Relaxed structures: Mo

Films of Mo with (001) faces were cut to different thicknesses. Each has the bulk's composition, and bare surfaces. The in-plane lattice was held at the bulk's, and all atoms relaxed.

The (001) surface of Mo (Im-3m), 7.9 Å film, relaxed in PBE (GPAW):
5
Lattice="3.158 0 0 0 3.158 0 0 0 19.3229" pbc="T T F"
Mo 1.579 1.579 6.651
Mo 0 0 8.049
Mo 1.579 1.579 9.661
Mo 0 0 11.274
Mo 1.579 1.579 12.672

The (001) surface of Mo (Im-3m), 11.1 Å film, relaxed in PBE (GPAW):
7
Lattice="3.158 0 0 0 3.158 0 0 0 22.4843" pbc="T T F"
Mo 1.579 1.579 6.663
Mo 0 0 8.057
Mo 1.579 1.579 9.666
Mo 0 0 11.242
Mo 1.579 1.579 12.818
Mo 0 0 14.428
Mo 1.579 1.579 15.821
